Crystal record: Ni2V2O7 (C2/m)

The starting structure is a calculated one from the Open Quantum Materials Database.

How was it computed?
We optimised the atoms and lattice with plane-wave r2SCAN in our DFT code, keeping the symmetry. For comparison we relaxed it with the hybrid HSE06 (our DFT code) and PBEsol (our DFT code).

Computing times, on virtual CPUs of a shared Intel Xeon server
Method | k-points | One run
r2SCAN (our DFT code) | 5×5×5 | 96 s on 4 CPUs
r2SCAN (GPAW) | 5×5×5 | not given
PBEsol (our DFT code) | 5×5×5 | 44 s on 6 CPUs
r2SCAN+rVV10 (our DFT code) | 5×5×5 | 4.3 min on 2 CPUs
HSE06 (our DFT code) | 5×5×5 | 4.5 min on 4 CPUs
HSE12 (VASP) | 3×3×3 | not given
PBEsol+DMFT (w2dynamics) | 8×8×8 | not given
One run is the wall time to compute the 11-atom cell from scratch, at fixed geometry with those k-points, plus any analysis of its bands, orbitals and charges, which differs between methods. DMFT's k-points and times are for primitive cells, which can have fewer atoms, and one run covers its bands and all the iterations of its loop.

Bulk Ni2V2O7 was computed with parallel spins. At its relaxed geometry under PBEsol, the lower of two antiparallel starts ends within 15 meV per magnetic atom, so the true order is left open.

What does the calculation predict?
Band gap (eV): r2SCAN gives 1.48, HSE06 gives 3.23, PBEsol gives 0.42
Formation energy (eV/atom): r2SCAN gives −2.027, HSE06 gives −2.073, PBEsol gives −1.721
Spin moment per atom (μB): r2SCAN gives 0.36, HSE06 gives 0.36, PBEsol gives 0.36
Volume per atom (Å³): r2SCAN gives 11.65, HSE06 gives 11.78, PBEsol gives 11.40
Harmonic-mean electron mass (m_e): r2SCAN gives 1.878

In r2SCAN the valence edge is mainly O p and Ni d; the conduction edge is mainly V d and Ni d. Dynamical mean-field theory (PBEsol+DMFT in w2dynamics; U = 8.9 eV and J = 0.93 eV on Ni d; U = 5.8 eV and J = 0.64 eV on V d; a static U of 8 eV on O p) describes the paramagnet at 600 K. Such results depend on U and J, and a gap is typically 0.6 eV off. The paramagnet is an insulator, whose states are 62% V and Ni d just below the gap and 84% just above. It has a gap of about 2.5 eV and unscreened d moments of up to 1.9 μB.

What is known of its stability?
At 0 K, the machine-learned potential PET-OMat-S finds no imaginary vibration at the zone centre.

Where are the atoms?
{"space_group": "C2/m (No. 12)", "abc_angstrom": [6.213, 8.528, 4.929], "angles": [90, 100.99, 90], "sites": [["O", "2c", 0, 0, 0.5], ["O", "4i", 0.5817, 0, 0.2732], ["O", "8j", 0.2316, 0.1687, 0.2052], ["V", "4i", 0.2497, 0, 0.3932], ["Ni", "4g", 0, 0.3171, 0]]}